Crystal record: Pt6BiSb (I4mm)

Pt6BiSb was modelled from Pt3Sb (I4/mmm) by making a 1 + 1 superlattice of Sb and As (001) planes, then replacing As by Bi.

Method
The geometry is from PBE (VASP, 500 eV cutoff) under symmetry constraints. Values from the machine-learned potential PET-OMAD-S follow a separate relaxation.

Computing times, on virtual CPUs of a shared server
Method | k-points | One run
PBE (VASP) | 9×9×9 | 3.8 min on 1 CPU
r2SCAN (VASP) | 9×9×9 | 2.8 min on 4 CPUs
PET-OMAD-S | n/a | under 1 s on 1 CPU
One run is the wall time to compute the 8-atom cell from scratch, at fixed geometry with those k-points, plus any analysis of its bands, orbitals and charges, which differs between methods.

The density of states is a broadened average over interpolated bands, and can be 20% or more from the value at the Fermi level itself. The orbitals' densities at the program's own Fermi level add up to more than the PBE density of states. Two such values in three are over 10% too low, and some by half.

Properties
Property | PBE | PET-OMAD-S
Formation energy (eV/atom) | −0.114 | −0.113
Volume per atom (Å³) | 17.78 | 17.00
Bulk modulus (GPa) | n/a | 168
Density of states at E_F (states/eV per atom) | 0.25 | n/a

It has no band gap in PBE, and the states at the Fermi level are mainly Pt d.

Stability
At 0 K, PET-OMAD-S finds no imaginary vibration in a supercell of 32 atoms.

Structure
The crystal is tetragonal (I4mm). Its primitive cell in POSCAR format:
Pt6BiSb
1.0
4.0233 0 0
0 4.0233 0
2.0116 2.0116 8.7868
Bi Sb Pt
1 1 6
Direct
0.8627 0.8627 0.2745
0.1326 0.1326 0.7348
0.0051 0.5051 0.9899
0.5051 0.0051 0.9899
0.7431 0.2431 0.5138
0.2431 0.7431 0.5138
0.6156 0.6156 0.7688
0.3927 0.3927 0.2145